Relaxed structures: InGaBi2

Films of InGaBi2 with (110) faces were cut to different thicknesses. Each has the bulk's composition, and bare surfaces. Indices refer to the conventional cell of the ordered crystal (C2/m). The in-plane lattice was held at the bulk's, and all atoms relaxed.

InGaBi2 (C2/m), relaxed in PBEsol:
{"group": "C2/m", "cell": {"a": 6.85, "b": 5.44, "c": 11.688, "beta": 93.49}, "sites": [["Bi", "4i", 0.1727, 0.5, 0.4191], ["Bi", "4i", 0.2037, 0, 0.9202], ["Ga", "4i", 0.0653, 0.5, 0.8125], ["In", "4i", 0.0851, 0, 0.2965]]}

The (110) surface of InGaBi2 (C2/m), 4.3 Å film, relaxed in PBEsol:
8
Lattice="11.6893 0.0051 0 -0.2107 4.3685 0 0 0 16.509" pbc="T T F"
In 8.176 3.665 6.409
Bi 5.141 2.747 7.421
Bi 1.113 4.056 7.373
Ga 9.183 1.474 7.953
Ga 2.508 1.969 8.556
Bi 6.55 0.696 9.088
Bi 10.367 3.755 9.136
In 3.304 4.147 10.1

The (110) surface of InGaBi2 (C2/m), 8.5 Å film, relaxed in PBEsol:
16
Lattice="11.6893 0.0051 0 -0.2107 4.3685 0 0 0 20.7678" pbc="T T F"
Bi 0.6 3.688 7.085
Ga 10.327 1.525 7.286
In 8.303 3.529 7.408
Bi 4.675 2.954 7.506
Ga 2.208 1.659 8.209
Bi 6.616 1.102 8.924
Bi 10.826 0.116 9.742
In 3.272 4.211 9.925
In 8.42 2.67 10.842
Bi 1.077 2.396 11.026
Bi 5.287 1.41 11.844
Ga 9.695 0.854 12.558
Bi 7.018 3.927 13.262
In 3.389 3.352 13.36
Ga 1.576 0.987 13.482
Bi 11.092 3.193 13.682

The (110) surface of InGaBi2 (C2/m), 12.8 Å film, relaxed in PBEsol:
24
Lattice="11.6893 0.0051 0 -0.2107 4.3685 0 0 0 25.0266" pbc="T T F"
Bi 0.742 3.556 7.082
In 8.195 4.026 7.217
Bi 4.777 2.849 7.488
Ga 10.096 2.013 7.564
Ga 2.25 1.612 8.407
Bi 6.392 0.926 9.165
Bi 11.021 0.187 9.564
In 3.341 4.036 9.977
In 8.4 2.893 10.418
Bi 1.097 2.344 11.283
Bi 4.93 1.76 12.025
Ga 9.689 1.226 12.224
Ga 2.426 0.356 12.802
Bi 6.974 4.19 13.001
Bi 10.807 3.607 13.744
In 3.504 3.057 14.608
In 8.563 1.914 15.05
Bi 1.095 1.395 15.462
Bi 5.723 0.656 15.861
Ga 9.655 4.339 16.62
Bi 7.127 3.102 17.539
Ga 1.808 3.937 17.463
In 3.71 1.924 17.81
Bi 11.163 2.394 17.944
